Monoclinic Li4CrMnO6 from first principles

The starting structure is Materials Project mp-768712.

Method
VASP relaxed the atoms and the lattice in PBE+U, with PBE PAW potentials (Li_sv, O, Cr_pv, Mn_pv), a 520 eV cutoff, Gaussian smearing of 0.05 eV, U = 3.7 eV on Cr d, U = 3.9 eV on Mn d and 5×5×3 k-points along the computed cell's own vectors. r2SCAN was run once at that geometry, with no U, from the same starting spins. Its potential for Cr has the 3p shell in the core. The spins are collinear and spin–orbit coupling is left out, so no moment has an orbital part. An atom's moment is the part within a sphere round it, so the atoms' moments needn't add up to the cell's. In a test, such moments on V to Ni lay typically 0.2 to 0.4 μB from measured ordered moments. In a test, a search of spin orders like the one below ended with antiparallel spins for three in four known antiferromagnets, and with parallel ones for seven in eight ferromagnets.

Computing times, on virtual CPUs of a shared server
Method | k-points | Work | Runs | Total CPU time
PBE+U (VASP) | 5×5×3 | 1 cell of 24 atoms, relaxed | 5 | 1.9 h
r2SCAN (VASP) | 5×5×3 | 1 cell of 24 atoms, fixed geometry | 1 | 42 min
A total includes any relaxation, mostly from another method's geometry, and further runs for band edges, spin states, other properties or references, whose cells and meshes can differ.

The PBE+U formation energy is against the pure elements, each relaxed by the same method but with no U on Cr or Mn. It includes the fitted corrections of Wang et al. (2021) that the Materials Project uses: −0.687 eV for each O, −1.999 eV for each Cr and −1.668 eV for each Mn. In a test on known compounds, such values lay typically 0.05 eV per atom from measured enthalpies, and over 0.18 in one case of ten. It doesn't show whether the crystal is stable against other compounds.

Structure
The crystal is monoclinic, C2/c (No. 15), with a = 5.043 Å, b = 8.617 Å, c = 9.698 Å, β = 98.9°. These and the sites are of the conventional cell, and the computed one has 24 atoms.

Element | Site | Position | Spin moment in PBE+U (μB) | Spin moment in r2SCAN (μB)
Li | 4d | 1/4, 3/4, 0 | 0.00 | 0.00
Li | 4e | 0, 0.2460, 3/4 | 0.00 | 0.00
Li | 8f | 0.2656, 0.4101, 0.0024 | 0.00 | 0.00
O | 8f | 0.1047, 0.2506, 0.1358 | −0.03 | 0.01
O | 8f | 0.3545, 0.0699, 0.3616 | −0.08 | −0.06
O | 8f | 0.1379, 0.0701, 0.6365 | −0.02 | 0.03
Cr | 4e | 0, 0.4224, 1/4 | 2.11 | 2.06
Mn | 4e | 0, 0.0838, 1/4 | 3.10 | 2.89

Results
Net spin moment of the 24-atom cell: PBE+U gives 10.00 μB, r2SCAN gives 10.00 μB
Formation energy: PBE+U gives −2.221 eV/atom
Volume: PBE+U gives 8.67 Å³ per atom

In PBE+U the state given has parallel spins, and a gap at the computed k-points. Its spins started with sizes of 4 μB on Cr and 5 μB on Mn. The crystal was first relaxed from a start with parallel spins, and two other patterns of signs were then tried at that geometry. The first state is the one given. The nearest other had antiparallel spins that cancel, and lay within 1 meV per atom of Cr or Mn of it, above or below. So small a difference leaves the true order open. The relaxation kept the symmetry of the atoms and their starting spins. Any distortions of under 0.02 Å were then averaged out.